Relaxed structures: MgNi5P2

In MgNi5P2, a fraction x of the P atoms was replaced by As. Every composition used one cell of 16 atoms with 4 of these sites, and the atoms and the lattice relaxed.

MgNi5P2 (Immm), relaxed in PBEsol:
{"group": "Immm", "cell": {"a": 3.412, "b": 6.368, "c": 8.833}, "sites": [["Mg", "2a", 0, 0, 0], ["Ni", "2d", 0, 0.5, 0], ["Ni", "8l", 0, 0.1969, 0.3516], ["P", "4j", 0, 0.5, 0.2461]]}

MgNi5P2 (started in Immm), relaxed in HSE06:
{"group": "C2/m", "cell": {"a": 7.203, "b": 8.89, "c": 3.447, "beta": 118.56}, "sites": [["Mg", "2a", 0, 0, 0], ["Ni", "2d", 0, 0.5, 0.5], ["Ni", "8j", 0.1995, 0.3492, 0.1995], ["P", "4h", 0, 0.2581, 0.5]]}

Mg2Ni10AsP3 (C2), relaxed in PBEsol:
{"group": "C2", "cell": {"a": 7.297, "b": 8.882, "c": 6.85, "beta": 118.02}, "sites": [["As", "2b", 0, 0.2469, 0.5], ["Mg", "4c", 0.0044, 0.9954, 0.2471], ["Ni", "2a", 0, 0.5008, 0], ["Ni", "2b", 0, 0.5021, 0.5], ["Ni", "4c", 0.1837, 0.6478, 0.3415], ["Ni", "4c", 0.1999, 0.6483, 0.8506], ["Ni", "4c", 0.2004, 0.3547, 0.344], ["Ni", "4c", 0.2007, 0.355, 0.8565], ["P", "2a", 0, 0.2543, 0], ["P", "2a", 0, 0.7463, 0], ["P", "2b", 0, 0.747, 0.5]]}

Mg2Ni10AsP3 (C2), relaxed in HSE06:
{"group": "C2", "cell": {"a": 7.281, "b": 8.944, "c": 6.909, "beta": 118.31}, "sites": [["As", "2a", 0, 0.2516, 0], ["Mg", "4c", 0.0043, 0.9957, 0.7479], ["Ni", "2a", 0, 0.5029, 0], ["Ni", "2b", 0, 0.5006, 0.5], ["Ni", "4c", 0.1852, 0.6506, 0.8417], ["Ni", "4c", 0.2028, 0.6505, 0.3525], ["Ni", "4c", 0.2034, 0.3516, 0.8454], ["Ni", "4c", 0.2038, 0.3524, 0.3581], ["P", "2a", 0, 0.7428, 0], ["P", "2b", 0, 0.2586, 0.5], ["P", "2b", 0, 0.7421, 0.5]]}

MgNi5AsP (C2/c), relaxed in PBEsol:
{"group": "C2/c", "cell": {"a": 7.371, "b": 8.965, "c": 6.882, "beta": 118.31}, "sites": [["As", "4e", 0, 0.2477, 0.75], ["Mg", "4a", 0, 0, 0], ["Ni", "4e", 0, 0.4993, 0.25], ["Ni", "8f", 0.188, 0.3574, 0.1016], ["Ni", "8f", 0.2029, 0.354, 0.5963], ["P", "4e", 0, 0.2543, 0.25]]}

MgNi5AsP (C2/c), relaxed in HSE06:
{"group": "C2/c", "cell": {"a": 7.355, "b": 9.021, "c": 6.937, "beta": 118.44}, "sites": [["As", "4e", 0, 0.2519, 0.75], ["Mg", "4a", 0, 0, 0], ["Ni", "4e", 0, 0.4983, 0.25], ["Ni", "8f", 0.1899, 0.3542, 0.1017], ["Ni", "8f", 0.2061, 0.3513, 0.5981], ["P", "4e", 0, 0.2585, 0.25]]}

Mg2Ni10As3P (C2), relaxed in HSE06:
{"group": "C2", "cell": {"a": 7.412, "b": 9.088, "c": 6.925, "beta": 117.82}, "sites": [["As", "2a", 0, 0.2519, 0], ["As", "2a", 0, 0.7484, 0], ["As", "2b", 0, 0.2523, 0.5], ["Mg", "4c", 0.0039, 0.9958, 0.7476], ["Ni", "2a", 0, 0.5007, 0], ["Ni", "2b", 0, 0.502, 0.5], ["Ni", "4c", 0.1919, 0.6476, 0.8384], ["Ni", "4c", 0.193, 0.646, 0.3536], ["Ni", "4c", 0.1946, 0.3576, 0.8462], ["Ni", "4c", 0.2109, 0.3546, 0.3565], ["P", "2b", 0, 0.7416, 0.5]]}

MgNi5As2 (C2/m), relaxed in r2SCAN:
{"group": "C2/m", "cell": {"a": 7.493, "b": 9.047, "c": 3.519, "beta": 117.98}, "sites": [["As", "4h", 0, 0.2462, 0.5], ["Mg", "2a", 0, 0, 0], ["Ni", "2d", 0, 0.5, 0.5], ["Ni", "8j", 0.1921, 0.3595, 0.1919]]}

MgNi5As2 (C2/m), relaxed in PBEsol:
{"group": "C2/m", "cell": {"a": 7.457, "b": 9.126, "c": 3.45, "beta": 117.53}, "sites": [["As", "4h", 0, 0.2484, 0.5], ["Mg", "2a", 0, 0, 0], ["Ni", "2d", 0, 0.5, 0.5], ["Ni", "8j", 0.1944, 0.3603, 0.1942]]}

MgNi5As2 (C2/m), relaxed in HSE06:
{"group": "C2/m", "cell": {"a": 7.467, "b": 9.163, "c": 3.469, "beta": 117.61}, "sites": [["As", "4h", 0, 0.2522, 0.5], ["Mg", "2a", 0, 0, 0], ["Ni", "2d", 0, 0.5, 0.5], ["Ni", "8j", 0.1968, 0.3568, 0.1963]]}
